Relaxed structures: WReS3Se

The amount of P in WReS3Se was varied, by putting it in place of one S atom (site 1 of 3) in cells of 24 and 12 atoms. In each cell the atoms and the lattice relaxed.

P substituting for S (site 1 of 3) in WReS3Se (P3m1), 8.33% P, relaxed in PBE+D3(BJ) (VASP):
{"group": "P3m1", "cell": {"a": 6.322, "c": 12.368}, "sites": [["P", "1a", 0, 0, 0.5982], ["Re", "1c", "2/3", "1/3", 0.7399], ["Re", "3d", 0.1481, 0.2961, 0.7414], ["S", "1c", "2/3", "1/3", 0.1254], ["S", "1c", "2/3", "1/3", 0.3805], ["S", "3d", 0.0105, 0.5052, 0.6231], ["S", "3d", 0.1668, 0.3336, 0.3801], ["S", "3d", 0.167, 0.3341, 0.1257], ["Se", "1a", 0, 0, 0.8955], ["Se", "3d", 0.0055, 0.5027, 0.8794], ["W", "1a", 0, 0, 0.2528], ["W", "3d", 0.5001, 0.0003, 0.2528]]}

P substituting for S (site 1 of 3) in WReS3Se (P3m1), 16.7% P, relaxed in PBE+D3(BJ) (VASP):
12
Lattice="3.1432 0 0 -1.5716 2.7221 0 0 0 24.6615" pbc="T T T"
S 1.572 0.907 1.573
W 0 1.815 3.152
S 1.572 0.907 4.737
P 0 1.815 7.554
Re 1.572 0.907 9.176
Se 0 1.815 10.898
S 1.572 0.907 13.841
W 0 1.815 15.421
S 1.572 0.907 17.003
S 0 1.815 19.915
Re 1.572 0.907 21.43
Se 0 1.815 23.27
